Relaxed structures: Si4CGe3

In Si4CGe3, one C atom in 4 (site 2 of 2) was replaced by B or S. All runs used one cell of 32 atoms, in which the atoms and the lattice relaxed.

B substituting for C (site 2 of 2) in Si4CGe3 (Pm), 1 in 4, relaxed in PBE (GPAW):
32
Lattice="0.058 -3.7399 6.5447 -0.058 -3.7399 -6.5447 12.4351 -3.7399 0.0126" pbc="T T T"
Ge 5.966 -5.604 -5.195
Si 8.603 -7.48 -4.285
Si 0.463 -3.74 -4.309
Si 2.801 -3.74 -4.143
Si 5.603 -7.48 -2.388
C 3.658 -3.74 -2.409
Si 5.65 -3.74 -2.428
Si 9.638 -7.48 -2.213
Ge 11.995 -7.48 -2.145
Ge 2.994 -5.619 -1.4
Ge 2.994 -1.861 -1.4
Ge 8.777 -9.34 -1.057
Si 0.527 -5.619 -1.125
Si 6.393 -5.631 -1.106
Ge 8.777 -5.62 -1.057
Si 0.527 -1.861 -1.125
Ge 12.056 -9.338 1.111
Ge 3.61 -5.63 1.087
Ge 12.056 -5.621 1.111
Ge 3.61 -1.85 1.087
Si 9.586 -9.34 1.189
Si 9.586 -5.62 1.189
Ge 6.024 -5.616 1.35
Si 0.561 -3.74 2.227
C 6.608 -7.48 2.336
Si 8.563 -7.48 2.264
B 6.625 -3.74 2.338
Si 2.9 -3.74 2.397
C 3.685 -3.74 4.166
Si 9.647 -7.48 4.328
Ge 12.029 -7.48 4.367
Si 6.451 -5.589 5.439

S substituting for C (site 2 of 2) in Si4CGe3 (Pm), 1 in 4, spin-polarized, relaxed in PBE (GPAW):
32
Lattice="0.0188 -3.881 6.5646 -0.0188 -3.881 -6.5646 12.3293 -3.881 -0.0613" pbc="T T T"
Ge 5.872 -5.47 -5.378
Si 8.808 -7.762 -4.404
Si 0.422 -3.881 -4.334
Si 2.766 -3.881 -4.149
C 3.612 -3.881 -2.414
Si 5.571 -3.881 -2.448
Si 5.481 -7.762 -2.196
Si 9.564 -7.762 -2.22
Ge 11.943 -7.762 -2.199
Ge 2.995 -5.792 -1.419
Ge 2.995 -1.97 -1.419
Ge 8.747 -9.71 -1.162
Si 6.357 -5.824 -1.225
Ge 8.747 -5.814 -1.162
Si 0.522 -5.824 -1.125
Si 0.522 -1.938 -1.125
Ge 11.978 -9.683 1.059
Si 9.48 -9.642 1.109
Si 9.48 -5.882 1.109
Ge 3.482 -5.843 1.137
Ge 11.978 -5.841 1.059
Ge 3.482 -1.919 1.137
Ge 5.89 -6.173 1.187
Si 8.515 -7.762 2.215
Si 0.542 -3.881 2.224
S 6.542 -3.881 2.211
C 6.554 -7.762 2.328
Si 2.903 -3.881 2.433
C 3.602 -3.881 4.228
Si 9.571 -7.762 4.293
Ge 11.971 -7.762 4.331
Si 6.376 -5.819 5.339
